Relaxed structures: BP

In BP, every B atom was replaced by Al or In. Each began in the structure of BP, and the atoms and the lattice relaxed within its symmetry.

BP (R-3m), relaxed in PBE+D3(BJ):
{"group": "R-3m", "cell": {"a": 3.192, "c": 15.632}, "sites": [["B", "6c", 0, 0, 0.4436], ["P", "6c", 0, 0, 0.0702]]}

AlP (R-3m), relaxed in PBE+D3(BJ):
{"group": "R-3m", "cell": {"a": 3.838, "c": 19.575}, "sites": [["Al", "6c", 0, 0, 0.4341], ["P", "6c", 0, 0, 0.0567]]}

InP (R-3m), relaxed in PBE+D3(BJ):
{"group": "R-3m", "cell": {"a": 4.145, "c": 20.763}, "sites": [["In", "6c", 0, 0, 0.4326], ["P", "6c", 0, 0, 0.053]]}
